Crystal record: Hf3Ti6Fe4As (P63/mmc)

The starting structure is that of Hf9W4P (P63/mmc), with W replaced by Fe, P replaced by As, and the Hf on one of its sites replaced by Ti.

Method
VASP relaxed the atoms and the lattice in PBE, with PBE PAW potentials (Ti_pv, Fe_pv, As, Hf_pv), a 520 eV cutoff, Gaussian smearing of 0.1 eV and 4×4×4 k-points along the computed cell's own vectors. The spins are collinear and spin–orbit coupling is left out, so no moment has an orbital part. An atom's moment is the part within a sphere round it, so the atoms' moments needn't add up to the cell's. In a test, such moments on V to Ni lay typically 0.2 to 0.4 μB from measured ordered moments.

Computing times, on virtual CPUs of a shared Intel Xeon server
Method | k-points | Work | Runs | Total CPU time
PBE (VASP) | 4×4×4 | 1 cell of 28 atoms, relaxed | 5 | 11 h
A total includes any relaxation, mostly from another method's geometry, and further runs for band edges, spin states, other properties or references, whose cells and meshes can differ.

The PBE formation energy is against the pure elements, each relaxed by the same method, and has no fitted corrections. In a test on known compounds, such values lay typically 0.05 eV per atom from measured enthalpies, and over 0.18 in one case of ten. It doesn't show whether the crystal is stable against other compounds.

Structure
The crystal is hexagonal, P63/mmc (No. 194), with a = 8.154 Å, c = 7.878 Å. These and the sites are of the conventional cell, and the computed one has 28 atoms.

Element | Site | Position | Spin moment in PBE (μB)
Ti | 12k | 0.1847, 0.3694, 0.0534 | −0.26
Fe | 6h | 0.2072, 0.1036, 1/4 | 1.12
Fe | 2a | 0, 0, 0 | 1.04
As | 2c | 1/3, 2/3, 1/4 | 0.01
Hf | 6h | 0.5383, 0.0765, 1/4 | −0.09

Results
Net spin moment of the 28-atom cell: PBE gives 4.15 μB
Formation energy: PBE gives −0.305 eV/atom
Volume: PBE gives 16.20 Å³ per atom

In PBE the state given has parallel spins, and no gap or one of under 0.1 eV. Its spins started with sizes of 3 μB on Fe. The crystal was first relaxed from a start with parallel spins, and two other patterns of signs were then tried at that geometry. Both ended with much the same moments as the first. An order that wasn't tried may lie lower. The relaxation kept the symmetry of the atoms and their starting spins. Any distortions of under 0.02 Å were then averaged out.